Crystal record: Sc2Cu2Al2InSn (Cmmm)

Sc2Cu2Al2InSn was built from ScAgAlSn (Pmmm) by replacing Ag by Cu, then replacing 50% of the Sn by In in an ordered pattern.

Method
Structure relaxed by r2SCAN in our DFT code. Relaxed separately: the hybrid HSE06 (our DFT code), PBEsol (our DFT code) and the machine-learned potential PET-MAD-S 1.6.

Computing times, on virtual CPUs of a shared AMD EPYC server
Method | k-points | One run
r2SCAN (our DFT code) | 6×6×9 | 67 s on 1 CPU
r2SCAN (VASP) | 6×6×9 | not given
PBEsol (our DFT code) | 6×6×9 | 40 s on 1 CPU
mBEEF (VASP) | 6×6×9 | not given
r2SCAN+SOC (our DFT code) | 6×6×9 | 1.7 min on 4 CPUs
HSE06 (our DFT code) | 5×5×7 | 36 s on 4 CPUs
PET-MAD-S 1.6 | n/a | under 1 s on 1 CPU
One run is the wall time to compute the 8-atom cell from scratch, at fixed geometry with those k-points, plus any analysis of its bands, orbitals and charges, which differs between methods.

HSE06 tends to make a metal's bands too wide and its moments too large, so a GGA is often nearer to measurement. The density of states is a broadened average over interpolated bands, and can be 20% or more from the value at the Fermi level itself. The k-mesh alone can make changes of about 3% in the density of states, so its trend here is hardly resolved.

Structure
The crystal is orthorhombic (Cmmm). Its primitive cell in extended XYZ format, in Å:
8
Lattice="0 -4.1602 4.1157 0 4.1602 4.1157 -4.1516 0 0" pbc="T T T"
Al -2.076 -0.057 2.058
Al -2.076 0.057 6.174
Sc 0 0 0
Sc 0 0 4.116
Cu -2.076 -2.08 4.096
Cu -2.076 2.08 4.136
Sn 0 2.08 2.058
In 0 -2.08 2.058

Stability
At 0 K, PBEsol finds no imaginary vibration at the zone centre, though PET-MAD-S 1.6 finds it unstable, with imaginary vibration in a supercell of 64 atoms (down to 46i cm⁻¹).

Properties
Property | r2SCAN | HSE06 | PBEsol | PET-MAD-S 1.6
Formation energy (eV/atom) | −0.340 | −0.364 | −0.353 | −0.330
Volume per atom (Å³) | 17.77 | 18.06 | 17.40 | 17.77
Bulk modulus (GPa) | n/a | 86 | 93 | 85
Density of states at E_F (states/eV per atom) | 0.43 | 0.36 | 0.45 | n/a
Shear modulus (GPa) | n/a | 51 | 58 | 51
Debye temperature from elasticity (K) | n/a | 375 | 397 | 373
Highest phonon at Γ (cm⁻¹) | n/a | 307 | 316 | 320

It has no band gap in r2SCAN. It has none in HSE06 either.